ScTiMn4 (F-43m)

ScTiMn4 was derived from HfTiMn4 (F-43m) by replacing Hf by Sc.

We optimised the atoms and lattice with plane-wave PBEsol in our DFT code, keeping the symmetry. We then ran all-electron LDA (FLEUR) on the result. For comparison we relaxed it with the machine-learned potential PET-OMat-S.

Computing times, on virtual CPUs of a shared AMD EPYC server
Method | k-points | One run
PBEsol (our DFT code) | 10×10×10 | 42 s on 1 CPU
LDA (FLEUR) | 10×10×10 | not given
r2SCAN (our DFT code) | 10×10×10 | 39 s on 1 CPU
mBEEF (VASP) | 10×10×10 | not given
PET-OMat-S | n/a | under 1 s on 1 CPU
PBEsol+DMFT (w2dynamics) | 16×16×16 | not given
One run is the wall time to compute the 6-atom cell from scratch, at fixed geometry with those k-points, plus any analysis of its bands, orbitals and charges, which differs between methods. DMFT's k-points and times are for primitive cells, which can have fewer atoms, and one run covers its bands and all the iterations of its loop.

The formation energy's elemental references include antiferromagnetic fcc Mn. The density of states is a broadened average over interpolated bands, and can be 20% or more from the value at the Fermi level itself. The spins were started parallel, and another order may lie lower.

The crystal is cubic (F-43m). Its primitive cell in JSON:
{"lattice_angstrom": [[0.0, 3.3733, 3.3733], [3.3733, 0.0, 3.3733], [3.3733, 3.3733, 0.0]], "species": ["Ti", "Mn", "Mn", "Mn", "Mn", "Sc"], "fractional": [[0.75, 0.75, 0.75], [0.3754, 0.8739, 0.3754], [0.3754, 0.3754, 0.8739], [0.3754, 0.3754, 0.3754], [0.8739, 0.3754, 0.3754], [0.0, 0.0, 0.0]]}

At 0 K, PBEsol finds no imaginary vibration at the zone centre, though r2SCAN in our DFT code finds it unstable against strain.

Formation energy (eV/atom): PBEsol gives −0.227, PET-OMat-S gives −0.226
Spin moment per atom (μB): PBEsol gives 0.25, LDA gives 0.00
Volume per atom (Å³): PBEsol gives 12.79, PET-OMat-S gives 13.25
Bulk modulus (GPa): PBEsol gives 204, PET-OMat-S gives 166
Density of states at E_F (states/eV per atom): PBEsol gives 1.26, LDA gives 1.53

It has no band gap in PBEsol, and the states at the Fermi level are mainly Mn d. The hybrid HSE06 in our DFT code has no result, as its electronic state failed the program's own checks. The hybrid HISS in our DFT code has no result, as its electronic state failed the program's own checks. Dynamical mean-field theory (PBEsol+DMFT in w2dynamics; U = 6 eV and J = 0.76 eV on Mn d; U = 3.7 eV and J = 0.57 eV on Ti d) describes the paramagnet at 600 K. Such results depend on U and J. The paramagnet is a Fermi liquid. It has a mass enhancement of 1.6 and no large unscreened d moment.